Relaxed structures: B3PN2

The amount of Si in B3PN2 was varied, by putting it in place of one B atom (4-fold site) in cells of 36 and 12 atoms. In each cell the atoms and the lattice relaxed.

B3PN2 (Cmc21), relaxed in r2SCAN (VASP):
{"group": "Cmc2_1", "cell": {"a": 8.387, "b": 4.797, "c": 4.59}, "sites": [["B", "4a", 0, 0.2795, 0.0349], ["B", "8b", 0.1872, 0.1536, 0.4838], ["N", "8b", 0.1737, 0.1531, 0.1225], ["P", "4a", 0, 0.333, 0.6274]]}

B3PN2 (Cmc21), relaxed in PBEsol (VASP):
{"group": "Cmc2_1", "cell": {"a": 8.361, "b": 4.784, "c": 4.568}, "sites": [["B", "4a", 0, 0.2761, 0.0373], ["B", "8b", 0.1882, 0.1535, 0.4825], ["N", "8b", 0.1738, 0.1521, 0.1227], ["P", "4a", 0, 0.3342, 0.6272]]}

Si substituting for B (4-fold site) in B3PN2 (Cmc21), 5.56% Si, relaxed in r2SCAN (VASP):
36
Lattice="4.5804 -4.784 0 -4.5907 -2.4018 4.3135 -4.5907 -2.4018 -4.3135" pbc="T T T"
N -1.734 -3.133 -2.795
B -2.386 -6.443 -2.689
N 0.581 -6.493 -2.571
B -4.654 -3.155 -2.617
B -6.947 -4.07 -1.693
B -4.679 -5.54 -1.62
B -2.376 -4.06 -1.603
N -1.743 -5.523 -1.495
B -0.093 -5.506 -1.546
N 2.858 -5.514 -1.506
N -4.042 -4.08 -1.481
N 0.547 -4.031 -1.5
Si -4.276 -8.472 0
P -1.777 -8.005 0
P 0.555 -6.357 0
P -4.006 -6.335 0
B -6.736 -6.105 0
B -2.14 -6.117 0
B -4.453 -3.465 0
B 0.151 -3.409 0
P -1.726 -3.192 0
P 2.809 -3.192 0
P 0.572 -1.498 0
B -2.137 -1.324 0
N -1.743 -5.523 1.495
B -0.093 -5.506 1.546
N 2.858 -5.514 1.506
N -4.042 -4.08 1.481
N 0.547 -4.031 1.5
B -4.679 -5.54 1.62
B -2.376 -4.06 1.603
B -6.947 -4.07 1.693
N 0.581 -6.493 2.571
B -4.654 -3.155 2.617
B -2.386 -6.443 2.689
N -1.734 -3.133 2.795

Si substituting for B (4-fold site) in B3PN2 (Cmc21), 5.56% Si, relaxed in PBEsol (VASP):
36
Lattice="4.5585 -4.7695 0 -4.5672 -2.393 4.3038 -4.5672 -2.393 -4.3038" pbc="T T T"
N -1.725 -3.118 -2.787
B -2.376 -6.42 -2.673
N 0.582 -6.478 -2.553
B -4.636 -3.143 -2.601
B -6.918 -4.055 -1.7
B -4.659 -5.523 -1.625
B -2.37 -4.046 -1.608
N -1.733 -5.501 -1.492
B -0.098 -5.484 -1.549
N 2.847 -5.49 -1.501
N -4.019 -4.073 -1.477
N 0.546 -4.021 -1.496
Si -4.248 -8.465 0
P -1.763 -7.976 0
P -3.988 -6.32 0
P 0.554 -6.342 0
B -6.69 -6.06 0
B -2.117 -6.082 0
B -4.416 -3.473 0
B 0.165 -3.416 0
P -1.718 -3.175 0
P 2.788 -3.172 0
P 0.566 -1.499 0
B -2.11 -1.298 0
N -1.733 -5.501 1.492
B -0.098 -5.484 1.549
N 2.847 -5.49 1.501
N -4.019 -4.073 1.477
N 0.546 -4.021 1.496
B -4.659 -5.523 1.625
B -2.37 -4.046 1.608
B -6.918 -4.055 1.7
N 0.582 -6.478 2.553
B -4.636 -3.143 2.601
B -2.376 -6.42 2.673
N -1.725 -3.118 2.787

Si substituting for B (4-fold site) in B3PN2 (Cmc21), 16.7% Si, relaxed in r2SCAN (VASP):
12
Lattice="-4.5484 -0.0186 0 0.0196 4.7828 0 -0.0098 -2.3914 -4.5893" pbc="T T T"
N -1.701 1.658 -2.965
B -0.07 1.66 -2.851
N -3.966 3.073 -2.754
B -2.341 3.112 -2.758
N -3.975 0.682 -1.835
B -2.351 0.721 -1.831
B -0.08 -0.731 -1.738
N -1.711 -0.733 -1.624
Si -4.224 1.124 0
P -1.849 1.562 0
P -3.98 3.396 0
B -2.101 3.492 0

Si substituting for B (4-fold site) in B3PN2 (Cmc21), 16.7% Si, relaxed in PBEsol (VASP):
12
Lattice="-4.526 -0.0155 0 0.0164 4.767 0 -0.0082 -2.3835 -4.5848" pbc="T T T"
N -1.694 1.658 -2.966
B -0.077 1.655 -2.844
N -3.946 3.059 -2.744
B -2.336 3.104 -2.744
N -3.955 0.675 -1.841
B -2.344 0.72 -1.841
B -0.085 -0.728 -1.741
N -1.703 -0.725 -1.619
Si -4.195 1.101 0
P -1.843 1.565 0
P -3.967 3.379 0
B -2.077 3.509 0
